Relaxed structures: SnSiO4

Films of SnSiO4 with (100) faces were cut to different thicknesses. Each has the bulk's composition, and bare surfaces. The in-plane lattice was held at the bulk's, and all atoms relaxed.

The (100) surface of SnSiO4 (I-4), 5.3 Å film, relaxed in PBE (GPAW):
12
Lattice="5.3189 0 0 0 7.8287 0 0 0 18.015" pbc="T T F"
O 2.012 2.171 7.719
O 0.662 6.132 7.742
O 5 0.963 9.022
Si 0.925 2.071 8.992
Sn 3.417 2.844 8.993
O 5.265 3.433 8.955
O 2.978 4.878 8.993
Si 1.735 5.985 9.023
Sn 4.561 6.758 9.022
O 2.714 7.348 9.06
O 1.998 2.218 10.273
O 0.648 6.086 10.296

The (100) surface of SnSiO4 (I-4), 8.0 Å film, relaxed in PBE (GPAW):
18
Lattice="5.3189 0 0 0 7.8287 0 0 0 20.6769" pbc="T T F"
O 2.234 1.993 7.573
O 5.134 3.273 7.766
Si 0.817 2.148 8.391
O 5.043 0.921 8.715
Sn 3.462 3.001 8.798
O 3.259 4.927 9.068
O 1.527 6.727 9.647
O 1.468 2.61 9.883
Si 2.659 5.752 10.338
Sn 0 7.638 10.338
O 3.851 2.61 10.794
O 3.792 6.727 11.03
O 2.06 4.927 11.609
Sn 1.857 3.001 11.879
O 0.275 0.921 11.962
Si 4.502 2.148 12.286
O 0.185 3.273 12.911
O 3.085 1.993 13.104
